Relaxed structures: La2Ru2SnSi

In La2Ru2SnSi, every Sn atom was replaced by Ga or Pb. Each began in the structure of La2Ru2SnSi, and the atoms and the lattice relaxed within its symmetry.

La2Ru2SnSi (P4mm), relaxed in HSE12s+SOC:
{"group": "P4mm", "cell": {"a": 4.4, "c": 7.186}, "sites": [["La", "1a", 0, 0, 0.9902], ["La", "1b", 0.5, 0.5, 0.3741], ["Ru", "2c", 0, 0.5, 0.7045], ["Si", "1b", 0.5, 0.5, 0.8428], ["Sn", "1a", 0, 0, 0.4967]]}

La2Ru2GaSi (P4mm), relaxed in PBEsol:
{"group": "P4mm", "cell": {"a": 4.32, "c": 6.874}, "sites": [["Ga", "1a", 0, 0, 0.5003], ["La", "1a", 0, 0, 0.9942], ["La", "1b", 0.5, 0.5, 0.3794], ["Ru", "2c", 0, 0.5, 0.6932], ["Si", "1b", 0.5, 0.5, 0.8526]]}

La2Ru2GaSi (P4mm), relaxed in HSE06:
{"group": "P4mm", "cell": {"a": 4.355, "c": 7.032}, "sites": [["Ga", "1a", 0, 0, 0.5092], ["La", "1a", 0, 0, 0.9887], ["La", "1b", 0.5, 0.5, 0.3846], ["Ru", "2c", 0, 0.5, 0.6939], ["Si", "1b", 0.5, 0.5, 0.8425]]}

La2Ru2GaSi (P4mm), relaxed in HSE12s+SOC:
{"group": "P4mm", "cell": {"a": 4.352, "c": 7.052}, "sites": [["Ga", "1a", 0, 0, 0.512], ["La", "1a", 0, 0, 0.9887], ["La", "1b", 0.5, 0.5, 0.3842], ["Ru", "2c", 0, 0.5, 0.6941], ["Si", "1b", 0.5, 0.5, 0.8398]]}

La2Ru2PbSi (P4mm), relaxed in PBEsol:
{"group": "P4mm", "cell": {"a": 4.4, "c": 7.108}, "sites": [["La", "1a", 0, 0, 0.9897], ["La", "1b", 0.5, 0.5, 0.3755], ["Pb", "1a", 0, 0, 0.4778], ["Ru", "2c", 0, 0.5, 0.7072], ["Si", "1b", 0.5, 0.5, 0.8554]]}

La2Ru2PbSi (P4mm), relaxed in HSE06:
{"group": "P4mm", "cell": {"a": 4.448, "c": 7.166}, "sites": [["La", "1a", 0, 0, 0.9855], ["La", "1b", 0.5, 0.5, 0.3804], ["Pb", "1a", 0, 0, 0.4825], ["Ru", "2c", 0, 0.5, 0.7089], ["Si", "1b", 0.5, 0.5, 0.8467]]}

La2Ru2PbSi (P4mm), relaxed in HSE12s+SOC:
{"group": "P4mm", "cell": {"a": 4.439, "c": 7.173}, "sites": [["La", "1a", 0, 0, 0.9862], ["La", "1b", 0.5, 0.5, 0.3811], ["Pb", "1a", 0, 0, 0.4835], ["Ru", "2c", 0, 0.5, 0.7085], ["Si", "1b", 0.5, 0.5, 0.845]]}

La2Ru2GaSi (P4mm), held on the lattice of La2Ru2SnSi, relaxed in r2SCAN:
{"group": "P4mm", "cell": {"a": 4.415, "c": 7.186}, "sites": [["Ga", "1a", 0, 0, 0.5102], ["La", "1a", 0, 0, 0.9825], ["La", "1b", 0.5, 0.5, 0.3918], ["Ru", "2c", 0, 0.5, 0.6932], ["Si", "1b", 0.5, 0.5, 0.8419]]}

La2Ru2GaSi (P4mm), held on the lattice of La2Ru2SnSi, relaxed in PBEsol:
{"group": "P4mm", "cell": {"a": 4.365, "c": 7.088}, "sites": [["Ga", "1a", 0, 0, 0.506], ["La", "1a", 0, 0, 0.9862], ["La", "1b", 0.5, 0.5, 0.3888], ["Ru", "2c", 0, 0.5, 0.693], ["Si", "1b", 0.5, 0.5, 0.8458]]}

La2Ru2GaSi (P4mm), held on the lattice of La2Ru2SnSi, relaxed in HSE06:
{"group": "P4mm", "cell": {"a": 4.408, "c": 7.169}, "sites": [["Ga", "1a", 0, 0, 0.5138], ["La", "1a", 0, 0, 0.9825], ["La", "1b", 0.5, 0.5, 0.391], ["Ru", "2c", 0, 0.5, 0.6938], ["Si", "1b", 0.5, 0.5, 0.8378]]}

La2Ru2GaSi (P4mm), held on the lattice of La2Ru2SnSi, relaxed in HSE12s+SOC:
{"group": "P4mm", "cell": {"a": 4.401, "c": 7.185}, "sites": [["Ga", "1a", 0, 0, 0.5164], ["La", "1a", 0, 0, 0.9828], ["La", "1b", 0.5, 0.5, 0.3903], ["Ru", "2c", 0, 0.5, 0.694], ["Si", "1b", 0.5, 0.5, 0.8352]]}
